Computed properties of SnSiGeAs4 (P222)

This crystal was modelled from Si3As4 (P-43m) by replacing 66.7% of the Si by Ge in an ordered pattern, then making a 1 + 1 superlattice of Ge and Sn (100) planes.

Our DFT code relaxed the cell in PBE, with our DFT code's soft PAW datasets, plane waves to 420 eV, Gaussian smearing of 0.02 eV. A copy was also relaxed with the machine-learned potential MACE-MPA-0+D3(BJ).

Computing times, on virtual CPUs of a shared Intel Xeon (Granite Rapids) server
Method | k-points | One run
PBE (our DFT code) | 5×5×5 | 84 s on 1 CPU
r2SCAN (VASP) | 5×5×5 | not given
MACE-MPA-0+D3(BJ) | n/a | under 1 s on 1 CPU
One run is the wall time to compute the 7-atom cell from scratch, at fixed geometry with those k-points, plus any analysis of its bands, orbitals and charges, which differs between methods.

Orthorhombic, P222 (No. 16), with a = 5.445 Å, b = 5.590 Å, c = 5.769 Å
Sn 1d (0, 0, 1/2)
Ge 1c (0, 1/2, 0)
Si 1b (1/2, 0, 0)
As 4u (0.300, 0.283, 0.258)

Si has 4 As at 2.43 Å; Sn has 4 As at 2.67 Å; Ge has 4 As at 2.52 Å.

At 0 K, MACE-MPA-0+D3(BJ) finds no imaginary vibration in a supercell of 56 atoms.

Formation energy (eV/atom): PBE gives −0.006, MACE-MPA-0+D3(BJ) gives 0.020
Volume per atom (Å³): PBE gives 25.09, MACE-MPA-0+D3(BJ) gives 24.01
Bulk modulus (GPa): MACE-MPA-0+D3(BJ) gives 50

It has no band gap in PBE.